Orthorhombic Pd3PtSiGe3 from first principles

This crystal was modelled from NiSi (Pmmn) by replacing 75% of the Si by Ge in an ordered pattern, then replacing Ni by Pd, then replacing 25% of the Pd by Pt in an ordered pattern.

Structure relaxed by r2SCAN in the program VASP. Relaxed separately: PBE (VASP) and the machine-learned potential PET-OMAD-S.

Computing times, on virtual CPUs of a shared server
Method | k-points | One run
r2SCAN (VASP) | 8×8×8 | not given
r2SCAN (GPAW) | 8×8×8 | 5.8 min on 8 CPUs
PBE (VASP) | 8×8×8 | not given
PET-OMAD-S | n/a | under 1 s on 1 CPU
One run is the wall time to compute the 8-atom cell from scratch, at fixed geometry with those k-points, plus any analysis of its bands, orbitals and charges, which differs between methods.

The density of states is a broadened average over interpolated bands, and can be 20% or more from the value at the Fermi level itself.

Method | Formation energy (eV/atom) | Volume per atom (Å³) | Bulk modulus (GPa) | Density of states within 0.4 eV of E_F (states/eV per atom)
r2SCAN | −0.390 | 15.44 | n/a | 0.22
PBE | −0.419 | 15.81 | n/a | 0.25
PET-OMAD-S | −0.484 | 15.13 | 147 | n/a

It has no band gap in r2SCAN.

At 0 K, PET-OMAD-S finds it unstable, with imaginary vibration in a supercell of 64 atoms (down to 26i cm⁻¹). Its r2SCAN energy of mixing from Pd4SiGe3 and Pt4SiGe3 in the I4mm structure is −4 meV/atom.

The crystal is orthorhombic (Imm2). Its primitive cell in extended XYZ format, in Å:
8
Lattice="-4.9198 0 0 0 0 4.9396 2.4599 5.0813 -2.4698" pbc="T T T"
Ge 0 0.835 0
Ge -2.46 0.848 2.47
Ge 0 4.24 2.47
Si -2.46 4.213 0
Pt 0 3.406 0
Pd -2.46 3.386 2.47
Pd 0 1.642 2.47
Pd -2.46 1.755 0